Trigonal Ti2SiC from first principles

This crystal was built from Ti2GaC (R3m) by replacing Ga by Si.

We optimised the atoms and lattice with plane-wave r2SCAN in our DFT code, keeping the symmetry. We then ran RPA@r2SCAN (VASP) on the result. For comparison we relaxed it with the hybrid HSE06 (our DFT code) and PBEsol (our DFT code).

Computing times, on virtual CPUs of a shared AMD EPYC server
Method | k-points | One run
r2SCAN (our DFT code) | 14×14×14 | 47 s on 1 CPU
r2SCAN (VASP) | 14×14×14 | not given
PBEsol (our DFT code) | 14×14×14 | 27 s on 1 CPU
LAK (VASP) | 14×14×14 | not given
HSE06 (our DFT code) | 11×11×11 | 38 s on 6 CPUs
HSE12s (our DFT code) | 11×11×11 | 38 s on 6 CPUs
RPA@r2SCAN (VASP) | n/a | not given
PBEsol+DMFT (w2dynamics) | 16×16×16 | not given
One run is the wall time to compute the 4-atom cell from scratch, at fixed geometry with those k-points, plus any analysis of its bands, orbitals and charges, which differs between methods. The RPA's time for a cell covers about twenty starts of its program, on the primitive cell and several k-meshes, which count as one run. DMFT's k-points and times are for primitive cells, which can have fewer atoms, and one run covers its bands and all the iterations of its loop.

The formation energy's elemental references include diamond-cubic C. The RPA's numerical error is about 5 meV per atom in a crystal with a clear gap and 15 in one without, or at times three times that, so it doesn't resolve smaller differences. The Fermi velocity is from interpolated bands, which at times puts it 10 to 20% too low. HSE06 tends to make a metal's bands too wide and its moments too large, so a GGA is often nearer to measurement. The density of states is a broadened average over interpolated bands, and can be 20% or more from the value at the Fermi level itself.

The crystal is trigonal (R3m). Its primitive cell in extended XYZ format, in Å:
4
Lattice="-1.5137 2.6217 0 1.5137 2.6217 0 1.5137 -0.8739 -6.4919" pbc="T T T"
C 1.514 0.874 -5.419
Ti 1.514 2.622 -0.092
Ti 1.514 2.622 -4.222
Si 0 3.496 -2.138

Property | r2SCAN | HSE06 | PBEsol | RPA@r2SCAN
Formation energy (eV/atom) | −0.853 | −0.880 | −0.857 | −0.749
Volume per atom (Å³) | 12.88 | 12.69 | 12.60 | n/a
Bulk modulus (GPa) | n/a | 178 | 174 | n/a
Density of states at E_F (states/eV per atom) | 0.43 | 0.33 | 0.44 | n/a
Shear modulus (GPa) | n/a | 133 | 129 | n/a
Debye temperature from elasticity (K) | n/a | 771 | 758 | n/a
Highest phonon at Γ (cm⁻¹) | 637 | 660 | 655 | n/a
Mean Fermi velocity (10⁵ m/s) | 4.7 | 6.1 | 4.5 | n/a

It has no band gap in r2SCAN, and the states at the Fermi level are mainly Ti d. It has none in HSE06 or HSE12s either. Dynamical mean-field theory (PBEsol+DMFT in w2dynamics; U = 3.7 eV and J = 0.57 eV on Ti d) describes the paramagnet at 600 K. Such results depend on U and J. The paramagnet is a Fermi liquid. It has a mass enhancement of 1.1 and no large unscreened d moment.

At 0 K, r2SCAN finds no imaginary vibration at the zone centre.